Relaxed structures: Ag2PbSnCl6

In Ag2PbSnCl6, every Pb atom was replaced by Mg, Ca or Sr. Each began in the structure of Ag2PbSnCl6, and the atoms and the lattice relaxed within its symmetry.

Ag2PbSnCl6 (R3), relaxed in LDA (GPAW):
{"group": "R3", "cell": {"a": 7.058, "c": 17.358}, "sites": [["Ag", "3a", 0, 0, 0.0052], ["Ag", "3a", 0, 0, 0.5082], ["Cl", "9b", 0.0589, 0.3583, 0.5642], ["Cl", "9b", 0.0647, 0.7022, 0.0624], ["Pb", "3a", 0, 0, 0.7895], ["Sn", "3a", 0, 0, 0.292]]}

Ag2PbSnCl6 (R3), relaxed in PBE0 (our DFT code):
{"group": "R3", "cell": {"a": 7.295, "c": 18.94}, "sites": [["Ag", "3a", 0, 0, 0.4893], ["Ag", "3a", 0, 0, 0.9989], ["Cl", "9b", 0.0295, 0.3937, 0.7731], ["Cl", "9b", 0.0322, 0.7315, 0.6075], ["Pb", "3a", 0, 0, 0.2003], ["Sn", "3a", 0, 0, 0.6949]]}

Ag2PbSnCl6 (R3), relaxed in WC (SIESTA):
{"group": "R3", "cell": {"a": 7.138, "c": 18.354}, "sites": [["Ag", "3a", 0, 0, 0.0005], ["Ag", "3a", 0, 0, 0.4977], ["Cl", "9b", 0.0223, 0.3841, 0.7687], ["Cl", "9b", 0.0263, 0.6353, 0.2703], ["Pb", "3a", 0, 0, 0.2061], ["Sn", "3a", 0, 0, 0.7039]]}

Ag2MgSnCl6 (R3), relaxed in PBEsol (our DFT code):
{"group": "R3", "cell": {"a": 6.728, "c": 18.205}, "sites": [["Ag", "3a", 0, 0, 0.5074], ["Ag", "3a", 0, 0, 0.9932], ["Cl", "9b", 0.0087, 0.2991, 0.1088], ["Cl", "9b", 0.0111, 0.6515, 0.9346], ["Mg", "3a", 0, 0, 0.1944], ["Sn", "3a", 0, 0, 0.7001]]}

Ag2MgSnCl6 (R3), relaxed in r2SCAN+SOC (our DFT code):
{"group": "R3", "cell": {"a": 6.819, "c": 18.359}, "sites": [["Ag", "3a", 0, 0, 0.5049], ["Ag", "3a", 0, 0, 0.9899], ["Cl", "9b", 0.0013, 0.294, 0.1097], ["Cl", "9b", 0.014, 0.6482, 0.9348], ["Mg", "3a", 0, 0, 0.1953], ["Sn", "3a", 0, 0, 0.7015]]}

Ag2MgSnCl6 (R3), relaxed in PBE0 (our DFT code):
{"group": "R3", "cell": {"a": 6.869, "c": 18.412}, "sites": [["Ag", "3a", 0, 0, 0.0157], ["Ag", "3a", 0, 0, 0.501], ["Cl", "9b", 0.0041, 0.2933, 0.8885], ["Cl", "9b", 0.036, 0.6898, 0.3971], ["Mg", "3a", 0, 0, 0.8035], ["Sn", "3a", 0, 0, 0.2978]]}

Ag2MgSnCl6 (R3), relaxed in HSE06 (our DFT code):
{"group": "R3", "cell": {"a": 6.874, "c": 18.424}, "sites": [["Ag", "3a", 0, 0, 0.0166], ["Ag", "3a", 0, 0, 0.5014], ["Cl", "9b", 0.0045, 0.2936, 0.8883], ["Cl", "9b", 0.0364, 0.6901, 0.3969], ["Mg", "3a", 0, 0, 0.8035], ["Sn", "3a", 0, 0, 0.2977]]}

Ag2MgSnCl6 (R3), relaxed in WC (SIESTA):
{"group": "R3", "cell": {"a": 6.784, "c": 18.25}, "sites": [["Ag", "3a", 0, 0, 0.5075], ["Ag", "3a", 0, 0, 0.9941], ["Cl", "9b", 0.0085, 0.6492, 0.9346], ["Cl", "9b", 0.0104, 0.2987, 0.108], ["Mg", "3a", 0, 0, 0.1948], ["Sn", "3a", 0, 0, 0.7011]]}

Ag2CaSnCl6 (R3), relaxed in PBEsol (our DFT code):
{"group": "R3", "cell": {"a": 6.888, "c": 18.616}, "sites": [["Ag", "3a", 0, 0, 0.0022], ["Ag", "3a", 0, 0, 0.5038], ["Ca", "3a", 0, 0, 0.1988], ["Cl", "9b", 0.0049, 0.6894, 0.6027], ["Cl", "9b", 0.0193, 0.312, 0.1041], ["Sn", "3a", 0, 0, 0.7001]]}

Ag2CaSnCl6 (R3), relaxed in r2SCAN+SOC (our DFT code):
{"group": "R3", "cell": {"a": 6.994, "c": 18.806}, "sites": [["Ag", "3a", 0, 0, 0.4985], ["Ag", "3a", 0, 0, 0], ["Ca", "3a", 0, 0, 0.8011], ["Cl", "9b", 0.0015, 0.6883, 0.3965], ["Cl", "9b", 0.0391, 0.358, 0.562], ["Sn", "3a", 0, 0, 0.2998]]}

Ag2CaSnCl6 (R3), relaxed in PBE0 (our DFT code):
{"group": "R3", "cell": {"a": 7.065, "c": 18.857}, "sites": [["Ag", "3a", 0, 0, 0.0027], ["Ag", "3a", 0, 0, 0.507], ["Ca", "3a", 0, 0, 0.7994], ["Cl", "9b", 0.0048, 0.6926, 0.3948], ["Cl", "9b", 0.0393, 0.364, 0.5602], ["Sn", "3a", 0, 0, 0.3005]]}

Ag2CaSnCl6 (R3), relaxed in HSE06 (our DFT code):
{"group": "R3", "cell": {"a": 7.071, "c": 18.873}, "sites": [["Ag", "3a", 0, 0, 0.0029], ["Ag", "3a", 0, 0, 0.5081], ["Ca", "3a", 0, 0, 0.7993], ["Cl", "9b", 0.0051, 0.6926, 0.3946], ["Cl", "9b", 0.0389, 0.3643, 0.56], ["Sn", "3a", 0, 0, 0.3007]]}

Ag2CaSnCl6 (R3), relaxed in WC (SIESTA):
{"group": "R3", "cell": {"a": 6.936, "c": 18.625}, "sites": [["Ag", "3a", 0, 0, 0.0018], ["Ag", "3a", 0, 0, 0.5041], ["Ca", "3a", 0, 0, 0.1997], ["Cl", "9b", 0.0046, 0.6908, 0.6022], ["Cl", "9b", 0.0197, 0.31, 0.1037], ["Sn", "3a", 0, 0, 0.7016]]}

Ag2SrSnCl6 (R3), relaxed in PBEsol (our DFT code):
{"group": "R3", "cell": {"a": 7.029, "c": 18.616}, "sites": [["Ag", "3a", 0, 0, 0.5003], ["Ag", "3a", 0, 0, 0.9946], ["Cl", "9b", 0.0432, 0.3491, 0.5656], ["Cl", "9b", 0.0492, 0.6951, 0.0632], ["Sn", "3a", 0, 0, 0.2984], ["Sr", "3a", 0, 0, 0.795]]}

Ag2SrSnCl6 (R3), relaxed in LDA (GPAW):
{"group": "R3", "cell": {"a": 6.953, "c": 18.005}, "sites": [["Ag", "3a", 0, 0, 0.5006], ["Ag", "3a", 0, 0, 0.9965], ["Cl", "9b", 0.0473, 0.3486, 0.5666], ["Cl", "9b", 0.0531, 0.6984, 0.0635], ["Sn", "3a", 0, 0, 0.295], ["Sr", "3a", 0, 0, 0.7924]]}

Ag2SrSnCl6 (R3), relaxed in r2SCAN+SOC (our DFT code):
{"group": "R3", "cell": {"a": 7.154, "c": 18.76}, "sites": [["Ag", "3a", 0, 0, 0.5031], ["Ag", "3a", 0, 0, 0.9964], ["Cl", "9b", 0.0436, 0.3521, 0.5652], ["Cl", "9b", 0.0477, 0.6887, 0.0621], ["Sn", "3a", 0, 0, 0.2987], ["Sr", "3a", 0, 0, 0.7948]]}

Ag2SrSnCl6 (R3), relaxed in PBE0 (our DFT code):
{"group": "R3", "cell": {"a": 7.198, "c": 18.994}, "sites": [["Ag", "3a", 0, 0, 0.5106], ["Ag", "3a", 0, 0, 0.9976], ["Cl", "9b", 0.0419, 0.3573, 0.5632], ["Cl", "9b", 0.045, 0.6835, 0.0605], ["Sn", "3a", 0, 0, 0.3007], ["Sr", "3a", 0, 0, 0.7946]]}

Ag2SrSnCl6 (R3), relaxed in HSE06 (our DFT code):
{"group": "R3", "cell": {"a": 7.203, "c": 19.025}, "sites": [["Ag", "3a", 0, 0, 0.0024], ["Ag", "3a", 0, 0, 0.488], ["Cl", "9b", 0.0164, 0.7111, 0.6064], ["Cl", "9b", 0.017, 0.3089, 0.1037], ["Sn", "3a", 0, 0, 0.699], ["Sr", "3a", 0, 0, 0.2055]]}

Ag2SrSnCl6 (R3), relaxed in WC (SIESTA):
{"group": "R3", "cell": {"a": 7.083, "c": 18.582}, "sites": [["Ag", "3a", 0, 0, 0.0046], ["Ag", "3a", 0, 0, 0.4998], ["Cl", "9b", 0.0181, 0.3781, 0.7675], ["Cl", "9b", 0.0222, 0.6376, 0.2694], ["Sn", "3a", 0, 0, 0.7034], ["Sr", "3a", 0, 0, 0.2066]]}

Ag2CaSnCl6 (R3), held on the lattice of Ag2PbSnCl6, relaxed in r2SCAN (our DFT code):
{"group": "R3", "cell": {"a": 7.269, "c": 18.356}, "sites": [["Ag", "3a", 0, 0, 0.0011], ["Ag", "3a", 0, 0, 0.5141], ["Ca", "3a", 0, 0, 0.7977], ["Cl", "9b", 0.003, 0.6951, 0.3935], ["Cl", "9b", 0.0465, 0.3649, 0.56], ["Sn", "3a", 0, 0, 0.3015]]}

Ag2CaSnCl6 (R3), held on the lattice of Ag2PbSnCl6, relaxed in PBEsol (our DFT code):
{"group": "R3", "cell": {"a": 7.109, "c": 18.284}, "sites": [["Ag", "3a", 0, 0, 0.4934], ["Ag", "3a", 0, 0, 0.9999], ["Ca", "3a", 0, 0, 0.2014], ["Cl", "9b", 0.0042, 0.6937, 0.6047], ["Cl", "9b", 0.0178, 0.3062, 0.1056], ["Sn", "3a", 0, 0, 0.6997]]}

Ag2CaSnCl6 (R3), held on the lattice of Ag2PbSnCl6, relaxed in r2SCAN+SOC (our DFT code):
{"group": "R3", "cell": {"a": 7.284, "c": 18.362}, "sites": [["Ag", "3a", 0, 0, 0.4831], ["Ag", "3a", 0, 0, 0.9994], ["Ca", "3a", 0, 0, 0.2027], ["Cl", "9b", 0.0151, 0.3012, 0.107], ["Cl", "9b", 0.0286, 0.67, 0.2737], ["Sn", "3a", 0, 0, 0.6978]]}

Ag2CaSnCl6 (R3), held on the lattice of Ag2PbSnCl6, relaxed in PBE0 (our DFT code):
{"group": "R3", "cell": {"a": 7.297, "c": 18.938}, "sites": [["Ag", "3a", 0, 0, 0.5497], ["Ag", "3a", 0, 0, 0.9989], ["Ca", "3a", 0, 0, 0.796], ["Cl", "9b", 0.0087, 0.6523, 0.0521], ["Cl", "9b", 0.0422, 0.3699, 0.5562], ["Sn", "3a", 0, 0, 0.3056]]}

Ag2CaSnCl6 (R3), held on the lattice of Ag2PbSnCl6, relaxed in HSE06 (our DFT code):
{"group": "R3", "cell": {"a": 7.3, "c": 18.98}, "sites": [["Ag", "3a", 0, 0, 0.5497], ["Ag", "3a", 0, 0, 0.9991], ["Ca", "3a", 0, 0, 0.7961], ["Cl", "9b", 0.0084, 0.652, 0.052], ["Cl", "9b", 0.0417, 0.3698, 0.5561], ["Sn", "3a", 0, 0, 0.3056]]}

Ag2CaSnCl6 (R3), held on the lattice of Ag2PbSnCl6, relaxed in WC (SIESTA):
{"group": "R3", "cell": {"a": 7.137, "c": 18.354}, "sites": [["Ag", "3a", 0, 0, 0.4985], ["Ag", "3a", 0, 0, 0.9999], ["Ca", "3a", 0, 0, 0.2014], ["Cl", "9b", 0.004, 0.6952, 0.6033], ["Cl", "9b", 0.0176, 0.3052, 0.1046], ["Sn", "3a", 0, 0, 0.7019]]}
